Relaxed structures: C10H6F6N2O2

Hydrostatic pressure was applied to C10H6F6N2O2. The atoms and the lattice relaxed at each pressure.

C10H6F6N2O2 (P-1), relaxed in r2SCAN+D3(BJ):
{"group": "P-1", "cell": {"a": 5.082, "b": 5.169, "c": 9.762, "alpha": 94.88, "beta": 91.37, "gamma": 91.06}, "sites": [["C", "2i", 0.2624, 0.9629, 0.239], ["C", "2i", 0.2939, 0.3181, 0.4981], ["C", "2i", 0.3122, 0.5197, 0.6008], ["C", "2i", 0.3148, 0.7516, 0.1218], ["C", "2i", 0.4823, 0.2974, 0.3964], ["F", "2i", 0.1827, 0.5329, 0.1428], ["F", "2i", 0.2293, 0.8299, 0.0013], ["F", "2i", 0.4295, 0.3043, 0.8898], ["H", "2i", 0.1353, 0.1771, 0.4985], ["H", "2i", 0.1666, 0.5343, 0.6799], ["H", "2i", 0.3443, 0.9579, 0.7473], ["N", "2i", 0.4774, 0.0936, 0.2905], ["O", "2i", 0.0345, 0.9963, 0.2727]]}

C10H6F6N2O2 (P-1), relaxed in r2SCAN+D4:
{"group": "P-1", "cell": {"a": 5.087, "b": 5.123, "c": 9.858, "alpha": 94.88, "beta": 91.31, "gamma": 91.17}, "sites": [["C", "2i", 0.2623, 0.9627, 0.2389], ["C", "2i", 0.2934, 0.3168, 0.4968], ["C", "2i", 0.3119, 0.5182, 0.5996], ["C", "2i", 0.3148, 0.7512, 0.1221], ["C", "2i", 0.482, 0.2977, 0.3964], ["F", "2i", 0.1794, 0.5312, 0.1408], ["F", "2i", 0.2338, 0.8337, 0.0029], ["F", "2i", 0.4302, 0.3077, 0.8881], ["H", "2i", 0.1343, 0.1747, 0.4962], ["H", "2i", 0.1659, 0.5316, 0.6777], ["H", "2i", 0.3447, 0.958, 0.7469], ["N", "2i", 0.4772, 0.0937, 0.2906], ["O", "2i", 0.0346, 0.9961, 0.2721]]}

C10H6F6N2O2 (P-1), relaxed in HSE06+D3(BJ):
{"group": "P-1", "cell": {"a": 5.081, "b": 5.34, "c": 10.037, "alpha": 96.76, "beta": 90.73, "gamma": 91.51}, "sites": [["C", "2i", 0.2647, 0.9682, 0.2449], ["C", "2i", 0.2977, 0.3199, 0.5001], ["C", "2i", 0.3145, 0.5215, 0.5998], ["C", "2i", 0.3156, 0.7588, 0.1291], ["C", "2i", 0.4837, 0.2976, 0.3994], ["F", "2i", 0.1892, 0.547, 0.1511], ["F", "2i", 0.2244, 0.8271, 0.0143], ["F", "2i", 0.4302, 0.2902, 0.886], ["H", "2i", 0.1411, 0.1807, 0.502], ["H", "2i", 0.1699, 0.5376, 0.6781], ["H", "2i", 0.3419, 0.9582, 0.7404], ["N", "2i", 0.4796, 0.0943, 0.2963], ["O", "2i", 0.0378, 0.0032, 0.2778]]}

C10H6F6N2O2 (P-1), at 2 GPa, relaxed in r2SCAN+D3(BJ):
{"group": "P-1", "cell": {"a": 4.807, "b": 5.025, "c": 9.576, "alpha": 92.06, "beta": 91.62, "gamma": 90.81}, "sites": [["C", "2i", 0.0486, 0.7447, 0.7633], ["C", "2i", 0.2603, 0.6925, 0.8823], ["C", "2i", 0.295, 0.4791, 0.3946], ["C", "2i", 0.3164, 0.2835, 0.4935], ["C", "2i", 0.4797, 0.6952, 0.4021], ["F", "2i", 0.1511, 0.7596, 0.0058], ["F", "2i", 0.3354, 0.4369, 0.8858], ["F", "2i", 0.4888, 0.8422, 0.8687], ["H", "2i", 0.0353, 0.6522, 0.2501], ["H", "2i", 0.1731, 0.1174, 0.4908], ["H", "2i", 0.4662, 0.8458, 0.3248], ["N", "2i", 0.0884, 0.4722, 0.2876], ["O", "2i", 0.0181, 0.9745, 0.7286]]}

C10H6F6N2O2 (P-1), at 2 GPa, relaxed in rVV10:
{"group": "P-1", "cell": {"a": 4.869, "b": 5.038, "c": 9.562, "alpha": 91.92, "beta": 91.4, "gamma": 90.81}, "sites": [["C", "2i", 0.0472, 0.7455, 0.7633], ["C", "2i", 0.2587, 0.6939, 0.8823], ["C", "2i", 0.2953, 0.4794, 0.3947], ["C", "2i", 0.3171, 0.2833, 0.4946], ["C", "2i", 0.4795, 0.6958, 0.401], ["F", "2i", 0.1527, 0.7651, 0.0085], ["F", "2i", 0.3328, 0.4345, 0.8873], ["F", "2i", 0.4893, 0.8433, 0.8664], ["H", "2i", 0.0362, 0.6541, 0.2495], ["H", "2i", 0.1744, 0.1167, 0.4928], ["H", "2i", 0.4659, 0.8468, 0.3228], ["N", "2i", 0.089, 0.4726, 0.2875], ["O", "2i", 0.0163, 0.9768, 0.7274]]}

C10H6F6N2O2 (P-1), at 2 GPa, relaxed in r2SCAN+D4:
{"group": "P-1", "cell": {"a": 4.814, "b": 5.026, "c": 9.582, "alpha": 92.06, "beta": 91.7, "gamma": 90.84}, "sites": [["C", "2i", 0.0481, 0.7446, 0.7634], ["C", "2i", 0.2598, 0.6925, 0.8824], ["C", "2i", 0.2952, 0.4791, 0.3946], ["C", "2i", 0.3164, 0.2838, 0.4935], ["C", "2i", 0.4799, 0.695, 0.4021], ["F", "2i", 0.1515, 0.7598, 0.0058], ["F", "2i", 0.3346, 0.4369, 0.886], ["F", "2i", 0.4882, 0.8419, 0.8686], ["H", "2i", 0.0357, 0.6522, 0.2501], ["H", "2i", 0.173, 0.1177, 0.4908], ["H", "2i", 0.4665, 0.8455, 0.3247], ["N", "2i", 0.0887, 0.4723, 0.2875], ["O", "2i", 0.0175, 0.9744, 0.7289]]}

C10H6F6N2O2 (P-1), at 2 GPa, relaxed in HSE06+D3(BJ):
{"group": "P-1", "cell": {"a": 4.915, "b": 5.011, "c": 9.671, "alpha": 91.81, "beta": 92.81, "gamma": 91.07}, "sites": [["C", "2i", 0.0443, 0.7423, 0.7612], ["C", "2i", 0.256, 0.691, 0.8794], ["C", "2i", 0.2951, 0.4806, 0.3959], ["C", "2i", 0.3162, 0.2865, 0.4949], ["C", "2i", 0.4801, 0.6937, 0.402], ["F", "2i", 0.1573, 0.7641, 0.0002], ["F", "2i", 0.3238, 0.4358, 0.8854], ["F", "2i", 0.4801, 0.8358, 0.8633], ["H", "2i", 0.0355, 0.6555, 0.2536], ["H", "2i", 0.1734, 0.1214, 0.4931], ["H", "2i", 0.4664, 0.8442, 0.3249], ["N", "2i", 0.0891, 0.4747, 0.2901], ["O", "2i", 0.0126, 0.9718, 0.7274]]}

C10H6F6N2O2 (P-1), at 4 GPa, relaxed in r2SCAN+D3(BJ):
{"group": "P-1", "cell": {"a": 4.668, "b": 4.97, "c": 9.433, "alpha": 92.38, "beta": 90.08, "gamma": 90.36}, "sites": [["C", "2i", 0.0537, 0.7463, 0.7638], ["C", "2i", 0.2649, 0.6945, 0.884], ["C", "2i", 0.2938, 0.4789, 0.3939], ["C", "2i", 0.316, 0.2797, 0.4923], ["C", "2i", 0.4789, 0.699, 0.4025], ["F", "2i", 0.1432, 0.7582, 0.0095], ["F", "2i", 0.3479, 0.4372, 0.8854], ["F", "2i", 0.4968, 0.8498, 0.872], ["H", "2i", 0.0319, 0.6541, 0.2488], ["H", "2i", 0.1713, 0.1111, 0.4891], ["H", "2i", 0.4658, 0.8518, 0.3251], ["N", "2i", 0.086, 0.472, 0.2862], ["O", "2i", 0.0242, 0.9781, 0.728]]}

C10H6F6N2O2 (P-1), at 4 GPa, relaxed in rVV10:
{"group": "P-1", "cell": {"a": 4.714, "b": 4.984, "c": 9.467, "alpha": 87.68, "beta": 89.93, "gamma": 89.68}, "sites": [["C", "2i", 0.0522, 0.2531, 0.7638], ["C", "2i", 0.2633, 0.3042, 0.8839], ["C", "2i", 0.2945, 0.5206, 0.3939], ["C", "2i", 0.3158, 0.7202, 0.493], ["C", "2i", 0.4799, 0.3006, 0.4018], ["F", "2i", 0.143, 0.2382, 0.0114], ["F", "2i", 0.3469, 0.5651, 0.8861], ["F", "2i", 0.4972, 0.1479, 0.8706], ["H", "2i", 0.0338, 0.344, 0.2481], ["H", "2i", 0.1711, 0.889, 0.4902], ["H", "2i", 0.4677, 0.1476, 0.3239], ["N", "2i", 0.0872, 0.5274, 0.286], ["O", "2i", 0.0227, 0.02, 0.7268]]}

C10H6F6N2O2 (P-1), at 4 GPa, relaxed in r2SCAN+D4:
{"group": "P-1", "cell": {"a": 4.671, "b": 4.973, "c": 9.434, "alpha": 92.35, "beta": 90.13, "gamma": 90.44}, "sites": [["C", "2i", 0.0536, 0.7465, 0.7638], ["C", "2i", 0.265, 0.6946, 0.884], ["C", "2i", 0.2938, 0.4788, 0.3939], ["C", "2i", 0.3162, 0.2796, 0.4923], ["C", "2i", 0.4787, 0.6989, 0.4026], ["F", "2i", 0.1436, 0.7582, 0.0095], ["F", "2i", 0.3475, 0.4375, 0.8854], ["F", "2i", 0.4969, 0.8498, 0.872], ["H", "2i", 0.0319, 0.6537, 0.2489], ["H", "2i", 0.1717, 0.1109, 0.4891], ["H", "2i", 0.4653, 0.8517, 0.3252], ["N", "2i", 0.0859, 0.4718, 0.2863], ["O", "2i", 0.0241, 0.9782, 0.7282]]}

C10H6F6N2O2 (P-1), at 4 GPa, relaxed in HSE06+D3(BJ):
{"group": "P-1", "cell": {"a": 4.734, "b": 4.96, "c": 9.497, "alpha": 92.21, "beta": 90.89, "gamma": 90.66}, "sites": [["C", "2i", 0.0508, 0.745, 0.7624], ["C", "2i", 0.2622, 0.6939, 0.882], ["C", "2i", 0.2935, 0.4798, 0.3949], ["C", "2i", 0.3159, 0.2813, 0.493], ["C", "2i", 0.4789, 0.6981, 0.4029], ["F", "2i", 0.1477, 0.7602, 0.0053], ["F", "2i", 0.34, 0.4376, 0.8846], ["F", "2i", 0.4909, 0.8464, 0.8685], ["H", "2i", 0.0315, 0.6559, 0.2516], ["H", "2i", 0.1719, 0.1127, 0.4901], ["H", "2i", 0.4653, 0.8514, 0.3259], ["N", "2i", 0.0861, 0.4733, 0.2881], ["O", "2i", 0.0207, 0.9763, 0.7273]]}

C10H6F6N2O2 (P-1), at 6 GPa, relaxed in r2SCAN+D3(BJ):
{"group": "P-1", "cell": {"a": 4.579, "b": 4.926, "c": 9.308, "alpha": 87.48, "beta": 88.99, "gamma": 89.93}, "sites": [["C", "2i", 0.058, 0.2535, 0.7637], ["C", "2i", 0.2684, 0.3053, 0.8852], ["C", "2i", 0.2924, 0.5213, 0.3935], ["C", "2i", 0.3163, 0.7239, 0.4916], ["C", "2i", 0.4772, 0.2979, 0.4028], ["F", "2i", 0.1385, 0.2421, 0.0123], ["F", "2i", 0.3552, 0.5644, 0.8858], ["F", "2i", 0.4971, 0.853, 0.1265], ["H", "2i", 0.0283, 0.3435, 0.2481], ["H", "2i", 0.1703, 0.8939, 0.4883], ["H", "2i", 0.4638, 0.1431, 0.3252], ["N", "2i", 0.0834, 0.5272, 0.2856], ["O", "2i", 0.0288, 0.0201, 0.7272]]}
